Relaxed structures: RuNi3Ge2

In RuNi3Ge2, a fraction x of the Ge atoms was replaced by Si. Every composition used one cell of 12 atoms with 4 of these sites, and the atoms and the lattice relaxed.

RuNi3Ge2 (Pmc21), relaxed in PBEsol (VASP):
{"group": "Pmc2_1", "cell": {"a": 3.754, "b": 7.162, "c": 5.416}, "sites": [["Ge", "2a", 0, 0.3588, 0.1903], ["Ge", "2b", 0.5, 0.1358, 0.7311], ["Ni", "2a", 0, 0.0465, 0.9988], ["Ni", "2a", 0, 0.3109, 0.6177], ["Ni", "2b", 0.5, 0.1802, 0.2991], ["Ru", "2b", 0.5, 0.4515, 0.9221]]}

Ru2Ni6SiGe3 (Pm), relaxed in PBEsol (VASP):
{"group": "Pm", "cell": {"a": 5.477, "b": 3.693, "c": 7.098, "beta": 90.32}, "sites": [["Ge", "1a", 0.6944, 0, 0.3658], ["Ge", "1b", 0.2261, 0.5, 0.1299], ["Ge", "1b", 0.7245, 0.5, 0.8702], ["Ni", "1a", 0.0061, 0, 0.9358], ["Ni", "1a", 0.113, 0, 0.3123], ["Ni", "1a", 0.5006, 0, 0.0541], ["Ni", "1a", 0.6049, 0, 0.6921], ["Ni", "1b", 0.3009, 0.5, 0.8125], ["Ni", "1b", 0.8045, 0.5, 0.1852], ["Ru", "1b", 0.4186, 0.5, 0.4505], ["Ru", "1b", 0.9275, 0.5, 0.5589], ["Si", "1a", 0.1968, 0, 0.6327]]}

RuNi3SiGe (Pm), relaxed in PBEsol (VASP):
{"group": "Pm", "cell": {"a": 5.501, "b": 3.666, "c": 7.01, "beta": 90.04}, "sites": [["Ge", "1a", 0.2999, 0, 0.3662], ["Ge", "1b", 0.2788, 0.5, 0.8722], ["Ni", "1a", 0.3982, 0, 0.6935], ["Ni", "1a", 0.5135, 0, 0.0629], ["Ni", "1a", 0.8838, 0, 0.3048], ["Ni", "1a", 0.9891, 0, 0.9392], ["Ni", "1b", 0.1854, 0.5, 0.1839], ["Ni", "1b", 0.6998, 0.5, 0.8163], ["Ru", "1b", 0.0717, 0.5, 0.5595], ["Ru", "1b", 0.5823, 0.5, 0.442], ["Si", "1a", 0.801, 0, 0.6302], ["Si", "1b", 0.7786, 0.5, 0.1293]]}

Ru2Ni6Si3Ge (Pm), relaxed in r2SCAN (VASP):
{"group": "Pm", "cell": {"a": 5.576, "b": 3.613, "c": 6.955, "beta": 90.1}, "sites": [["Ge", "1b", 0.2837, 0.5, 0.8772], ["Ni", "1a", 0.4003, 0, 0.6903], ["Ni", "1a", 0.5109, 0, 0.0807], ["Ni", "1a", 0.8955, 0, 0.3034], ["Ni", "1a", 0.9863, 0, 0.9317], ["Ni", "1b", 0.1872, 0.5, 0.1902], ["Ni", "1b", 0.6948, 0.5, 0.8124], ["Ru", "1b", 0.0732, 0.5, 0.561], ["Ru", "1b", 0.5749, 0.5, 0.4313], ["Si", "1a", 0.2933, 0, 0.373], ["Si", "1a", 0.7953, 0, 0.6245], ["Si", "1b", 0.7868, 0.5, 0.1242]]}

Ru2Ni6Si3Ge (Pm), relaxed in PBEsol (VASP):
{"group": "Pm", "cell": {"a": 5.503, "b": 3.624, "c": 6.967, "beta": 90.24}, "sites": [["Ge", "1b", 0.2807, 0.5, 0.8753], ["Ni", "1a", 0.398, 0, 0.6898], ["Ni", "1a", 0.5083, 0, 0.0754], ["Ni", "1a", 0.8923, 0, 0.3041], ["Ni", "1a", 0.9882, 0, 0.9366], ["Ni", "1b", 0.1893, 0.5, 0.1894], ["Ni", "1b", 0.6979, 0.5, 0.8131], ["Ru", "1b", 0.0742, 0.5, 0.5576], ["Ru", "1b", 0.5754, 0.5, 0.4348], ["Si", "1a", 0.296, 0, 0.3713], ["Si", "1a", 0.7989, 0, 0.6265], ["Si", "1b", 0.7828, 0.5, 0.1261]]}

RuNi3Si2 (Pmc21), relaxed in PBEsol (VASP):
{"group": "Pmc2_1", "cell": {"a": 3.609, "b": 6.895, "c": 5.484}, "sites": [["Ni", "2a", 0, 0.0695, 0.9975], ["Ni", "2a", 0, 0.303, 0.607], ["Ni", "2b", 0.5, 0.1845, 0.3083], ["Ru", "2b", 0.5, 0.4361, 0.9249], ["Si", "2a", 0, 0.3725, 0.2049], ["Si", "2b", 0.5, 0.1256, 0.7163]]}
